Relaxed structures: VTe4

Sheets with different numbers of (001) layers were taken from layered VTe4, stacked as in the bulk. Each sheet stands free in vacuum, and its atoms and in-plane lattice relaxed.

VTe4 (P4/nbm), spin-polarized, relaxed in r2SCAN+D3(BJ):
{"group": "P4/nbm", "origin": 2, "cell": {"a": 6.271, "c": 7.158}, "sites": [["Te", "8m", 0.0891, 0.5891, 0.2299], ["V", "2a", 0.25, 0.25, 0]]}

VTe4 (P4/nbm), spin-polarized, relaxed in rVV10:
{"group": "P4/nbm", "origin": 2, "cell": {"a": 6.388, "c": 7.14}, "sites": [["Te", "8m", 0.0877, 0.5877, 0.2318], ["V", "2a", 0.25, 0.25, 0]]}

A sheet of VTe4 (P4/nbm), 1 layer, spin-polarized, relaxed in r2SCAN+D3(BJ):
10
Lattice="6.2728 0 0 0 6.2728 0 0 0 16.3098" pbc="T T F"
Te 2.125 1.012 6.502
Te 5.261 2.125 6.502
Te 1.012 4.148 6.502
Te 4.148 5.261 6.502
V 0 0 8.155
V 3.136 3.136 8.155
Te 4.148 1.012 9.808
Te 1.012 2.125 9.808
Te 5.261 4.148 9.808
Te 2.125 5.261 9.808

A sheet of VTe4 (P4/nbm), 1 layer, spin-polarized, relaxed in rVV10:
10
Lattice="6.375 0 0 0 6.375 0 0 0 16.3098" pbc="T T F"
Te 2.15 1.038 6.493
Te 5.337 2.15 6.493
Te 1.038 4.225 6.493
Te 4.225 5.337 6.493
V 0 0 8.155
V 3.188 3.188 8.155
Te 4.225 1.038 9.816
Te 1.038 2.15 9.816
Te 5.337 4.225 9.816
Te 2.15 5.337 9.816

A sheet of VTe4 (P4/nbm), 2 layers, spin-polarized, relaxed in r2SCAN+D3(BJ):
20
Lattice="6.2716 0 0 0 6.2716 0 0 0 23.455" pbc="T T F"
Te 2.123 1.013 6.491
Te 5.259 2.123 6.491
Te 1.013 4.149 6.491
Te 4.149 5.259 6.491
V 0 0 8.142
V 3.136 3.136 8.142
Te 4.144 1.008 9.791
Te 1.008 2.128 9.791
Te 5.264 4.144 9.791
Te 2.128 5.264 9.791
Te 2.128 1.008 13.664
Te 5.264 2.128 13.664
Te 1.008 4.144 13.664
Te 4.144 5.264 13.664
V 0 0 15.313
V 3.136 3.136 15.313
Te 4.149 1.013 16.964
Te 1.013 2.123 16.964
Te 5.259 4.149 16.964
Te 2.123 5.259 16.964

A sheet of VTe4 (P4/nbm), 2 layers, spin-polarized, relaxed in rVV10:
20
Lattice="6.3814 0 0 0 6.3814 0 0 0 23.455" pbc="T T F"
Te 2.151 1.04 6.491
Te 5.341 2.151 6.491
Te 1.04 4.231 6.491
Te 4.231 5.341 6.491
V 0 0 8.149
V 3.191 3.191 8.149
Te 4.225 1.035 9.808
Te 1.035 2.156 9.808
Te 5.347 4.225 9.808
Te 2.156 5.347 9.808
Te 2.156 1.035 13.647
Te 5.347 2.156 13.647
Te 1.035 4.225 13.647
Te 4.225 5.347 13.647
V 0 0 15.306
V 3.191 3.191 15.306
Te 4.231 1.04 16.964
Te 1.04 2.151 16.964
Te 5.341 4.231 16.964
Te 2.151 5.341 16.964
